Relaxed structures: ZrRuC

In ZrRuC, every Zr atom was replaced by Ti, Nb or Hf. Each began in the structure of ZrRuC, and the atoms and the lattice relaxed within its symmetry.

ZrRuC (P-62m), relaxed in PBE (GPAW):
{"group": "P-62m", "cell": {"a": 6.317, "c": 3.303}, "sites": [["C", "1b", 0, 0, 0.5], ["C", "2c", "1/3", "2/3", 0], ["Ru", "3f", 0, 0.2389, 0], ["Zr", "3g", 0, 0.5865, 0.5]]}

TiRuC (P-62m), held on the lattice of ZrRuC, relaxed in PBE (GPAW):
{"group": "P-62m", "cell": {"a": 6.317, "c": 3.303}, "sites": [["C", "1b", 0, 0, 0.5], ["C", "2c", "1/3", "2/3", 0], ["Ru", "3f", 0, 0.2437, 0], ["Ti", "3g", 0, 0.5847, 0.5]]}
